Relaxed structures: Ti2RuNiBi2

In Ti2RuNiBi2, a fraction x of the Ni atoms was replaced by Pt. Every composition used one cell of 12 atoms with 2 of these sites, and the atoms and the lattice relaxed.

Ti4Ru2NiPtBi4 (I-4), relaxed in PBEsol (VASP):
{"group": "I-4", "cell": {"a": 6.179, "c": 12.342}, "sites": [["Bi", "8g", 0.2374, 0.7556, 0.8813], ["Ni", "2a", 0, 0, 0], ["Pt", "2c", 0, 0.5, 0.25], ["Ru", "2b", 0, 0, 0.5], ["Ru", "2d", 0, 0.5, 0.75], ["Ti", "8g", 0.2395, 0.7537, 0.6271]]}

Ti4Ru2NiPtBi4 (I-4), relaxed in r2SCAN (VASP):
{"group": "I-4", "cell": {"a": 6.222, "c": 12.427}, "sites": [["Bi", "8g", 0.2371, 0.7559, 0.8814], ["Ni", "2a", 0, 0, 0], ["Pt", "2c", 0, 0.5, 0.25], ["Ru", "2b", 0, 0, 0.5], ["Ru", "2d", 0, 0.5, 0.75], ["Ti", "8g", 0.2389, 0.7542, 0.6273]]}

Ti2RuPtBi2 (I-42d), relaxed in PBEsol (VASP):
{"group": "I-42d", "cell": {"a": 6.252, "c": 12.449}, "sites": [["Bi", "8d", 0.2432, 0.25, 0.625], ["Pt", "4a", 0, 0, 0], ["Ru", "4b", 0, 0, 0.5], ["Ti", "8d", 0.2427, 0.75, 0.625]]}

Ti2RuPtBi2 (I-42d), relaxed in r2SCAN (VASP):
{"group": "I-42d", "cell": {"a": 6.293, "c": 12.537}, "sites": [["Bi", "8d", 0.2433, 0.25, 0.625], ["Pt", "4a", 0, 0, 0], ["Ru", "4b", 0, 0, 0.5], ["Ti", "8d", 0.2428, 0.75, 0.625]]}
